CsLiHgS2 (I-4m2)

This crystal was modelled from CsLiHgSe2 (I-4m2) by replacing Se by S.

How was it computed?
We optimised the atoms and lattice with plane-wave HSE06 in VASP, keeping the symmetry. We then ran RPA@r2SCAN (VASP) on the result. For comparison we relaxed it with r2SCAN (VASP).

Computing times, on virtual CPUs of a shared AMD EPYC server
Method | k-points | One run
HSE06 (VASP) | 5×5×5 | not given
r2SCAN (VASP) | 6×6×6 | not given
mTASK (VASP) | 6×6×6 | not given
rSCAN (GPAW) | 6×6×6 | 3.4 min on 2 CPUs
DD-r2SCANH (VASP) | 3×3×3 | not given
RPA@r2SCAN (VASP) | n/a | not given
One run is the wall time to compute the 5-atom cell from scratch, at fixed geometry with those k-points, plus any analysis of its bands, orbitals and charges, which differs between methods. One run of DD-r2SCANH (VASP) leaves out the run for its permittivity. Semilocal runs correct the energies, forces and stresses of HSE06 (VASP) for a coarse k-mesh, and a single run's time leaves them out. The RPA's time for a cell covers about twenty starts of its program, on the primitive cell and several k-meshes, which count as one run.

Spin-orbit coupling is left out of the properties listed below, though the crystal holds Hg. The formation energy's elemental references include the S8 molecule. The RPA's numerical error is about 5 meV per atom in a crystal with a clear gap and 15 in one without, or at times three times that, so it doesn't resolve smaller differences.

Where are the atoms?
Tetragonal, I-4m2 (No. 119), with a = 4.269 Å, c = 14.376 Å
Li 2c (0, 1/2, 1/4)
S 4e (0, 0, 0.3499)
Cs 2a (0, 0, 0)
Hg 2d (1/2, 0, 1/4)

What does the calculation predict?
Property | HSE06 | r2SCAN | RPA@r2SCAN
Band gap (eV) | 2.26 | 1.67 | n/a
Formation energy (eV/atom) | −0.968 | −1.051 | −1.107
Volume per atom (Å³) | 26.20 | 26.05 | n/a
Harmonic-mean electron mass (m_e) | n/a | 0.248 | n/a
Harmonic-mean hole mass (m_e) | n/a | 0.66 | n/a

In HSE06 the gap is direct; the valence edge is mainly S p; the conduction edge is mainly Hg s, S s and S p. mTASK in the program VASP disagrees on the harmonic-mean hole mass, giving 1.20 m_e. LDA in the program Quantum ESPRESSO disagrees on the volume per atom, giving 23.59 Å³.

What is known of its stability?
At 0 K, PBEsol in the program VASP finds no imaginary vibration at the zone centre.